Computed properties of Fe3Ir4Ni2Si3 (P-3m1)

This crystal was derived from Fe3Co4Ni2Si3 (P-3m1; itself made from Co2FeSi by substitution) by replacing Co by Ir.

The geometry is from PBE (our DFT code, 420 eV cutoff) under symmetry constraints. Single-point runs followed with r2SCAN (our DFT code) and AM05 (VASP). Values from the machine-learned potential MACE-MPA-0 follow a separate relaxation.

Computing times, on virtual CPUs of a shared Intel Xeon (Granite Rapids) server
Method | k-points | One run
PBE (our DFT code) | 9×9×3 | 2.1 min on 2 CPUs
AM05 (VASP) | 9×9×3 | not given
r2SCAN (our DFT code) | 9×9×3 | 95 s on 4 CPUs
MACE-MPA-0 | n/a | under 1 s on 1 CPU
One run is the wall time to compute the 12-atom cell from scratch, at fixed geometry with those k-points, plus any analysis of its bands, orbitals and charges, which differs between methods.

A machine-learned potential finds that this structure, once disturbed, distorts and gains at least 57 meV per atom. The density of states is a broadened average over interpolated bands, and can be 20% or more from the value at the Fermi level itself. Bulk Fe3Ir4Ni2Si3 was computed with parallel spins. At its relaxed geometry under PBE, the lower of two antiparallel starts ends about 25 meV per magnetic atom higher, and no other order was tried. A review of the runs doubts the density of states, as the average over energy may be far from the value at the Fermi level itself, and can even change the other way.

Trigonal, P-3m1 (No. 164), with a = 4.153 Å, c = 10.232 Å
Si 2d (2/3, 1/3, 0.1590), 1b (0, 0, 1/2)
Fe 1a (0, 0, 0), 2d (1/3, 2/3, 0.3741)
Ir 2c (0, 0, 0.2605), 2d (1/3, 2/3, 0.1075)
Ni 2d (2/3, 1/3, 0.3910)

Formation energy (eV/atom): PBE gives −0.269, MACE-MPA-0 gives −0.287
Spin moment per atom (μB): PBE gives 0.88, r2SCAN gives 0.98, AM05 gives 0.86
Volume per atom (Å³): PBE gives 12.74, MACE-MPA-0 gives 12.76
Density of states within 0.4 eV of E_F (states/eV per atom): PBE gives 0.79, r2SCAN gives 0.45, AM05 gives 0.87

It has no band gap in PBE, and the states at the Fermi level are mainly Fe d and Ir d.

At 0 K, MACE-MPA-0 finds it unstable, with imaginary vibration at the zone centre (down to 26i cm⁻¹).